MgZrAs2 (R-3m)

This crystal was derived from MgZrBi2 (R-3m; itself made from ScN by substitution) by replacing Bi by As.

Structure relaxed by PBEsol in the program GPAW.

Computing times, on virtual CPUs of a shared server
Method | k-points | One run
PBEsol (GPAW) | 10×10×10 | 3.1 min on 2 CPUs
rSCAN (VASP) | 10×10×10 | not given
One run is the wall time to compute the 4-atom cell from scratch, at fixed geometry with those k-points, plus any analysis of its bands, orbitals and charges, which differs between methods.

The density of states is a broadened average over interpolated bands, and can be 20% or more from the value at the Fermi level itself. The Fermi velocity is from interpolated bands, which at times puts it 10 to 20% too low.

Method | Formation energy (eV/atom) | Volume per atom (Å³) | Density of states at E_F (states/eV per atom) | Mean Fermi velocity (10⁵ m/s)
PBEsol | −0.814 | 20.29 | 0.21 | 6.3

It has no band gap in PBEsol, and the states at the Fermi level are mainly Zr d and As p. The machine-learned potential SevenNet-l3i5 has no result, as it relaxes the parent to another structure.

{"space_group": "R-3m (No. 166, hexagonal axes)", "abc_angstrom": [3.826, 3.826, 19.199], "angles": [90, 90, 120], "sites": [["Mg", "3a", 0, 0, 0], ["Zr", "3b", 0, 0, 0.5], ["As", "6c", 0, 0, 0.249]]}